Relaxed structures: RbNiCl3

A uniaxial stress strained RbNiCl3 along [0001]. Positive strain is tensile. The atoms and the rest of the lattice relaxed, so that the only stress is the imposed one.

RbNiCl3 (P63/mmc), -1% uniaxial strain along [0001], spin-polarized, relaxed in r2SCAN (VASP):
{"group": "P6_3/mmc", "cell": {"a": 6.981, "c": 5.825}, "sites": [["Cl", "6h", 0.1576, 0.3152, 0.25], ["Ni", "2a", 0, 0, 0], ["Rb", "2d", "1/3", "2/3", 0.75]]}

RbNiCl3 (P63/mmc), -1% uniaxial strain along [0001], spin-polarized, relaxed in PBE (GPAW):
{"group": "P6_3/mmc", "cell": {"a": 7.108, "c": 5.909}, "sites": [["Cl", "6h", 0.1546, 0.3093, 0.25], ["Ni", "2a", 0, 0, 0], ["Rb", "2d", "1/3", "2/3", 0.75]]}

RbNiCl3 (P63/mmc), +1% uniaxial strain along [0001], spin-polarized, relaxed in r2SCAN (VASP):
{"group": "P6_3/mmc", "cell": {"a": 6.958, "c": 5.943}, "sites": [["Cl", "6h", 0.157, 0.3139, 0.25], ["Ni", "2a", 0, 0, 0], ["Rb", "2d", "1/3", "2/3", 0.75]]}

RbNiCl3 (P63/mmc), +1% uniaxial strain along [0001], spin-polarized, relaxed in PBE (GPAW):
{"group": "P6_3/mmc", "cell": {"a": 7.083, "c": 6.028}, "sites": [["Cl", "6h", 0.154, 0.308, 0.25], ["Ni", "2a", 0, 0, 0], ["Rb", "2d", "1/3", "2/3", 0.75]]}

RbNiCl3 (P63/mmc), +2% uniaxial strain along [0001], spin-polarized, relaxed in r2SCAN (VASP):
{"group": "P6_3/mmc", "cell": {"a": 6.948, "c": 6.002}, "sites": [["Cl", "6h", 0.1566, 0.3133, 0.25], ["Ni", "2a", 0, 0, 0], ["Rb", "2d", "1/3", "2/3", 0.75]]}

RbNiCl3 (P63/mmc), +2% uniaxial strain along [0001], spin-polarized, relaxed in PBE (GPAW):
{"group": "P6_3/mmc", "cell": {"a": 7.071, "c": 6.088}, "sites": [["Cl", "6h", 0.1537, 0.3073, 0.25], ["Ni", "2a", 0, 0, 0], ["Rb", "2d", "1/3", "2/3", 0.75]]}

RbNiCl3 (P63/mmc), +2% uniaxial strain along [0001], other dimensions held, spin-polarized, relaxed in r2SCAN (VASP):
{"group": "P6_3/mmc", "cell": {"a": 6.97, "c": 6.002}, "sites": [["Cl", "6h", 0.1562, 0.3125, 0.25], ["Ni", "2a", 0, 0, 0], ["Rb", "2d", "1/3", "2/3", 0.75]]}

RbNiCl3 (P63/mmc), +2% uniaxial strain along [0001], other dimensions held, spin-polarized, relaxed in PBE (GPAW):
{"group": "P6_3/mmc", "cell": {"a": 7.094, "c": 6.088}, "sites": [["Cl", "6h", 0.1533, 0.3065, 0.25], ["Ni", "2a", 0, 0, 0], ["Rb", "2d", "1/3", "2/3", 0.75]]}
